Relaxed structures: PtAu2Zn

One point defect at a time was put into PtAu2Zn: Zn vacancy; Zn-on-Pt antisite; Au vacancy. The perfect cell has 32 atoms. Its lattice was held, and the atoms relaxed.

PtAu2Zn (P4/mmm), relaxed in r2SCAN+SOC:
{"group": "P4/mmm", "cell": {"a": 3.956, "c": 4.038}, "sites": [["Au", "2e", 0, 0.5, 0.5], ["Pt", "1a", 0, 0, 0], ["Zn", "1c", 0.5, 0.5, 0]]}

A neutral Zn vacancy in PtAu2Zn (P4/mmm), 32-atom cell, relaxed in r2SCAN:
{"group": "I4/mmm", "cell": {"a": 11.206, "c": 8.098}, "sites": [["Au", "16k", 0.1259, 0.3741, 0.25], ["Au", "16m", 0.1234, 0.1234, 0.2402], ["Pt", "8i", 0, 0.2576, 0], ["Pt", "8j", 0, 0.2451, 0.5], ["Zn", "2b", 0, 0, 0.5], ["Zn", "4c", 0, 0.5, 0], ["Zn", "8h", 0.2494, 0.2494, 0.5]]}

A neutral Zn vacancy in PtAu2Zn (P4/mmm), 32-atom cell, relaxed in PBEsol:
{"group": "I4/mmm", "cell": {"a": 11.124, "c": 8.046}, "sites": [["Au", "16k", 0.1258, 0.3742, 0.25], ["Au", "16m", 0.1234, 0.1234, 0.2411], ["Pt", "8i", 0, 0.2563, 0], ["Pt", "8j", 0, 0.2458, 0.5], ["Zn", "2b", 0, 0, 0.5], ["Zn", "4c", 0, 0.5, 0], ["Zn", "8h", 0.2493, 0.2493, 0.5]]}

A neutral Zn-on-Pt antisite in PtAu2Zn (P4/mmm), 32-atom cell, relaxed in r2SCAN:
{"group": "I4/mmm", "cell": {"a": 11.206, "c": 8.098}, "sites": [["Au", "16k", 0.1255, 0.3745, 0.25], ["Au", "16m", 0.1238, 0.1238, 0.2405], ["Pt", "2b", 0, 0, 0.5], ["Pt", "4c", 0, 0.5, 0], ["Pt", "8h", 0.2474, 0.2474, 0.5], ["Zn", "2a", 0, 0, 0], ["Zn", "8i", 0, 0.2608, 0], ["Zn", "8j", 0, 0.2471, 0.5]]}

A neutral Zn-on-Pt antisite in PtAu2Zn (P4/mmm), 32-atom cell, relaxed in PBEsol:
{"group": "I4/mmm", "cell": {"a": 11.124, "c": 8.046}, "sites": [["Au", "16k", 0.1254, 0.3746, 0.25], ["Au", "16m", 0.124, 0.124, 0.2417], ["Pt", "2b", 0, 0, 0.5], ["Pt", "4c", 0, 0.5, 0], ["Pt", "8h", 0.2479, 0.2479, 0.5], ["Zn", "2a", 0, 0, 0], ["Zn", "8i", 0, 0.2594, 0], ["Zn", "8j", 0, 0.2476, 0.5]]}

A neutral Au vacancy in PtAu2Zn (P4/mmm), 32-atom cell, relaxed in r2SCAN:
{"group": "Fmmm", "cell": {"a": 8.098, "b": 15.847, "c": 15.847}, "sites": [["Au", "4a", 0, 0, 0], ["Au", "8c", 0, 0.25, 0.25], ["Au", "8h", 0, 0.2482, 0], ["Au", "8i", 0, 0, 0.2531], ["Au", "16m", 0, 0.1202, 0.3831], ["Au", "16m", 0, 0.1248, 0.1259], ["Pt", "16j", 0.25, 0.25, 0.1253], ["Pt", "16n", 0.2492, 0, 0.1246], ["Zn", "16k", 0.25, 0.1261, 0.25], ["Zn", "16o", 0.244, 0.1191, 0.5]]}

A neutral Au vacancy in PtAu2Zn (P4/mmm), 32-atom cell, relaxed in PBEsol:
{"group": "Fmmm", "cell": {"a": 8.046, "b": 15.732, "c": 15.732}, "sites": [["Au", "4a", 0, 0, 0], ["Au", "8c", 0, 0.25, 0.25], ["Au", "8h", 0, 0.2485, 0], ["Au", "8i", 0, 0, 0.2527], ["Au", "16m", 0, 0.1206, 0.382], ["Au", "16m", 0, 0.1248, 0.1256], ["Pt", "16j", 0.25, 0.25, 0.1251], ["Pt", "16n", 0.2494, 0, 0.1246], ["Zn", "16k", 0.25, 0.1258, 0.25], ["Zn", "16o", 0.244, 0.1198, 0.5]]}

A neutral Au vacancy in PtAu2Zn (P4/mmm), 32-atom cell, relaxed in r2SCAN+SOC:
{"group": "Fmmm", "cell": {"a": 8.076, "b": 15.823, "c": 15.823}, "sites": [["Au", "4a", 0, 0, 0], ["Au", "8c", 0, 0.25, 0.25], ["Au", "8h", 0, 0.2485, 0], ["Au", "8i", 0, 0, 0.2529], ["Au", "16m", 0, 0.1205, 0.3823], ["Au", "16m", 0, 0.1248, 0.1256], ["Pt", "16j", 0.25, 0.25, 0.1252], ["Pt", "16n", 0.2495, 0, 0.1247], ["Zn", "16k", 0.25, 0.1261, 0.25], ["Zn", "16o", 0.2433, 0.119, 0.5]]}
